Relaxed structures: HfTiVN3

Biaxial strain was applied to HfTiVN3 in the (001) plane. Positive strain is tensile. The atoms and the rest of the lattice relaxed, so that the only stress is the imposed one.

HfTiVN3 (I4mm), unstable to distortion according to a learned potential, relaxed in r2SCAN:
{"group": "I4mm", "cell": {"a": 3.048, "c": 13.069}, "sites": [["Hf", "2a", 0, 0, 0.6633], ["N", "2a", 0, 0, 0.1673], ["N", "2a", 0, 0, 0.4992], ["N", "2a", 0, 0, 0.8334], ["Ti", "2a", 0, 0, 0.3462], ["V", "2a", 0, 0, 0.9906]]}

HfTiVN3 (I4mm), -1.2% biaxial strain in the (001) plane, relaxed in r2SCAN:
{"group": "I4mm", "cell": {"a": 3.011, "c": 13.147}, "sites": [["Hf", "2a", 0, 0, 0.6628], ["N", "2a", 0, 0, 0.1676], ["N", "2a", 0, 0, 0.4996], ["N", "2a", 0, 0, 0.8329], ["Ti", "2a", 0, 0, 0.347], ["V", "2a", 0, 0, 0.99]]}

HfTiVN3 (I4mm), +1.2% biaxial strain in the (001) plane, relaxed in r2SCAN:
{"group": "I4mm", "cell": {"a": 3.084, "c": 12.991}, "sites": [["Hf", "2a", 0, 0, 0.6636], ["N", "2a", 0, 0, 0.1672], ["N", "2a", 0, 0, 0.4988], ["N", "2a", 0, 0, 0.8339], ["Ti", "2a", 0, 0, 0.3454], ["V", "2a", 0, 0, 0.9912]]}

HfTiVN3 (I4mm), +2.4% biaxial strain in the (001) plane, relaxed in r2SCAN:
{"group": "I4mm", "cell": {"a": 3.121, "c": 12.913}, "sites": [["Hf", "2a", 0, 0, 0.6639], ["N", "2a", 0, 0, 0.167], ["N", "2a", 0, 0, 0.4983], ["N", "2a", 0, 0, 0.8345], ["Ti", "2a", 0, 0, 0.3446], ["V", "2a", 0, 0, 0.9918]]}

HfTiVN3 (I4mm), +2.4% biaxial strain in the (001) plane, other dimensions held, relaxed in r2SCAN:
{"group": "I4mm", "cell": {"a": 3.121, "c": 13.069}, "sites": [["Hf", "2a", 0, 0, 0.6637], ["N", "2a", 0, 0, 0.1669], ["N", "2a", 0, 0, 0.4988], ["N", "2a", 0, 0, 0.834], ["Ti", "2a", 0, 0, 0.3458], ["V", "2a", 0, 0, 0.9908]]}
